Ba2Ir3Pt (C2/c)

Ba2Ir3Pt was derived from EuPt2 (Fd-3m) by replacing 75% of the Pt by Ir in an ordered pattern, then replacing Eu by Ba, then rearranging the Ir and Pt atoms into a pattern of space group C2/c.

We optimised the atoms and lattice with plane-wave r2SCAN in VASP, keeping the symmetry. For comparison we relaxed it with PBEsol (Quantum ESPRESSO) and the machine-learned potential PET-OMat-S.

Computing times, on virtual CPUs of a shared Intel Xeon server
Method | k-points | One run
r2SCAN (VASP) | 6×6×6 | not given
r2SCAN (GPAW) | 6×6×6 | 12 min on 8 CPUs
PBEsol (Quantum ESPRESSO) | 6×6×6 | not given
PET-OMat-S | n/a | under 1 s on 1 CPU
One run is the wall time to compute the 12-atom cell from scratch, at fixed geometry with those k-points, plus any analysis of its bands, orbitals and charges, which differs between methods.

The density of states is a broadened average over interpolated bands, and can be 20% or more from the value at the Fermi level itself.

{"space_group": "C2/c (No. 15)", "abc_angstrom": [9.65, 5.656, 9.675], "angles": [90, 110.86, 90], "sites": [["Ba", "8f", 0.1882, 0.2567, 0.312], ["Ir", "4c", 0.25, 0.25, 0], ["Ir", "4a", 0, 0, 0], ["Pt", "4b", 0, 0.5, 0], ["Ir", "4e", 0, 0.2349, 0.75]]}

Method | Formation energy (eV/atom) | Volume per atom (Å³) | Bulk modulus (GPa) | Density of states within 0.4 eV of E_F (states/eV per atom)
r2SCAN | −0.330 | 20.56 | n/a | 0.81
PBEsol | −0.201 | 19.96 | n/a | 0.91
PET-OMat-S | −0.186 | 21.19 | 117 | n/a

It has no band gap in r2SCAN, and the states at the Fermi level are mainly Ir d. In GPAW, r2SCAN gives a formation energy of −0.261 eV/atom.

At 0 K, PET-OMat-S finds it unstable, with imaginary vibration at the zone centre (down to 48i cm⁻¹). In r2SCAN another ordering, of space group Cm, lies 4 meV/atom lower.